Monoclinic In3AlGaP2As3 from first principles

This crystal was modelled from In3Ga2P2Sb3 (R3m; itself made from InSb by substitution) by replacing Sb by As, then replacing 50% of the Ga by Al in an ordered pattern.

VASP relaxed the cell in HSE06, with PBE PAW potentials (Al, P, Ga_d, As, In_d), a 450 eV cutoff, Gaussian smearing of 0.02 eV, 25% exact exchange screened at 0.2 1/Å, and energies, forces and stresses corrected to twice the k-points along each axis by r2SCAN's change. A copy was also relaxed with r2SCAN (VASP).

Computing times, on virtual CPUs of a shared Intel Xeon server
Method | k-points | One run
HSE06 (VASP) | 4×2×1 | 11 min on 16 CPUs
r2SCAN (VASP) | 6×3×2 | 3.6 min on 6 CPUs
SCAN (VASP) | 6×3×2 | 23 min on 4 CPUs
MGGAC (VASP) | 6×3×2 | 15 min on 4 CPUs
PBE0 (VASP) | 3×2×1 | 3.8 min on 8 CPUs
One run is the wall time to compute the 20-atom cell from scratch, at fixed geometry with those k-points, plus any analysis of its bands, orbitals and charges, which differs between methods. Semilocal runs correct the energies, forces and stresses of HSE06 (VASP) for a coarse k-mesh, and a single run's time leaves them out.

The formation energy's elemental references include orthorhombic P. The HSE06 k-mesh is coarse, which can put its gap about 0.05 eV off.

The crystal is monoclinic (Pm). Its primitive cell in POSCAR format:
In3AlGaP2As3
1.0
4.137 0 0
0 -7.1651 0.0003
0 2.389 -16.9588
P Al Ga In As
4 2 2 6 6
Direct
0 0.0508 0.1526
0.5 0.5508 0.1526
0.5 0.9512 0.3558
0 0.4527 0.3556
0 0.799 0.3959
0.5 0.1003 0.8
0.5 0.2989 0.3965
0 0.5997 0.7999
0 0.001 0.0025
0.5 0.5006 0.0025
0.5 0.9015 0.2044
0 0.4014 0.2044
0 0.1992 0.599
0.5 0.7002 0.5988
0 0.8468 0.5403
0.5 0.3471 0.5413
0 0.2508 0.7547
0.5 0.7521 0.7544
0.5 0.1479 0.9442
0 0.6481 0.9446

At 0 K, the machine-learned potential MACE-MPA-0 finds no imaginary vibration in a supercell of 40 atoms.

Property | HSE06 | r2SCAN
Band gap (eV) | 1.03 | 0.69
Formation energy (eV/atom) | −0.400 | −0.416
Volume per atom (Å³) | 25.13 | 25.03

In HSE06 the gap is direct in this ordered cell; the valence edge is mainly As p. PBE0 typically makes a semiconductor's gap 0.5 eV too wide. The hybrid PBE0 in the program VASP disagrees on the band gap, giving 1.65 eV. Local-orbital LDA in the program GPAW disagrees on the band gap, giving 0.09 eV. The tight-binding model GFN1-xTB has no result, as it failed a test of convergence.